Ru2PtCoAl2 (P4mm)

This crystal was built from Ru2PtCuAl2 (P4mm; itself made from RuAl2 by substitution) by replacing Cu by Co.

PBE: plane-wave DFT (VASP), gave the structure
SevenNet-0: machine-learned potential, relaxed for itself

Computing times, on virtual CPUs of a shared server
Method | k-points | One run
PBE (VASP) | 12×12×4 | 4.1 min on 1 CPU
SevenNet-0 | n/a | under 1 s on 1 CPU
One run is the wall time to compute the 6-atom cell from scratch, at fixed geometry with those k-points, plus any analysis of its bands, orbitals and charges, which differs between methods.

The density of states is a broadened average over interpolated bands, and can be 20% or more from the value at the Fermi level itself. Bulk Ru2PtCoAl2 was computed with parallel spins. At its relaxed geometry under PBE, one antiparallel start ends within 15 meV per magnetic atom, so the true order is left open.

The crystal is tetragonal (P4mm). Its primitive cell in fractional coordinates:
a, b, c = 2.915, 2.915, 9.547 Å; α, β, γ = 90°, 90°, 90°
Al 0 0 0.6673
Al 0 0 0.3502
Co 0.5 0.5 0.8185
Ru 0 0 0.9737
Ru 0.5 0.5 0.509
Pt 0.5 0.5 0.1813

Property | Method and value
Formation energy (eV/atom) | PBE gives −0.391, SevenNet-0 gives −0.492
Spin moment per atom (μB) | PBE gives 0.40
Volume per atom (Å³) | PBE gives 13.52, SevenNet-0 gives 13.48
Bulk modulus (GPa) | SevenNet-0 gives 198
Density of states at E_F (states/eV per atom) | PBE gives 0.76

It has no band gap in PBE, and the states at the Fermi level are mainly Ru d and Co d.

At 0 K, SevenNet-0 finds it unstable, with imaginary vibration in a supercell of 24 atoms (down to 52i cm⁻¹).